Computed properties of NbWGe2Si2 (Cmmm)

NbWGe2Si2 was built from VWGe2Si2 (Cmmm; itself made from WSi2 by substitution) by replacing V by Nb.

The geometry is from PBE (VASP, 500 eV cutoff) under symmetry constraints. Values from the machine-learned potential PET-OMat-S follow a separate relaxation.

Computing times, on virtual CPUs of a shared server
Method | k-points | One run
PBE (VASP) | 9×9×8 | not given
SCAN (GPAW) | 9×9×8 | 5.2 min on 6 CPUs
PET-OMat-S | n/a | under 1 s on 1 CPU
One run is the wall time to compute the 6-atom cell from scratch, at fixed geometry with those k-points, plus any analysis of its bands, orbitals and charges, which differs between methods.

The density of states is a broadened average over interpolated bands, and can be 20% or more from the value at the Fermi level itself.

Method | Formation energy (eV/atom) | Volume per atom (Å³) | Bulk modulus (GPa) | Density of states within 0.4 eV of E_F (states/eV per atom)
PBE | −0.235 | 15.06 | n/a | 0.29
PET-OMat-S | −0.218 | 15.08 | 169 | n/a

It has no band gap in PBE, and the states at the Fermi level are mainly W d and Nb d.

At 0 K, PET-OMat-S finds no imaginary vibration in a supercell of 48 atoms.

The crystal is orthorhombic (Cmmm). Its primitive cell in POSCAR format:
NbWGe2Si2
1.0
2.3424 -4.1103 0
2.3424 4.1103 0
0 0 4.694
Si Nb Ge W
2 1 2 1
Direct
0.1612 0.8388 0.5
0.8388 0.1612 0.5
0 0 0
0.6672 0.3328 0
0.3328 0.6672 0
0.5 0.5 0.5